Relaxed structures: Ti3Co3Ge2Si

In Ti3Co3Ge2Si, one Ge atom in 6 (next to 6 Co and 3 Ti) was replaced by Ga or As. All runs used one cell of 27 atoms, in which the atoms and the lattice relaxed.

Ga substituting for Ge (next to 6 Co and 3 Ti) in Ti3Co3Ge2Si (P3), 1 in 6, relaxed in PBEsol:
{"group": "R3", "cell": {"a": 10.427, "c": 11.236}, "sites": [["Co", "9b", 0.1628, 0.086, 0.3356], ["Co", "9b", 0.1628, 0.0859, 0.9981], ["Co", "9b", 0.1631, 0.0861, 0.6667], ["Ga", "3a", 0, 0, 0.1669], ["Ge", "3a", 0, 0, 0.5011], ["Ge", "3a", 0, 0, 0.8325], ["Ge", "9b", 0.0001, 0.3332, 0.3332], ["Si", "9b", 0.0001, 0.6668, 0.3332], ["Ti", "9b", 0.0387, 0.5221, 0.4999], ["Ti", "9b", 0.0407, 0.5232, 0.1667], ["Ti", "9b", 0.0416, 0.5237, 0.833]]}
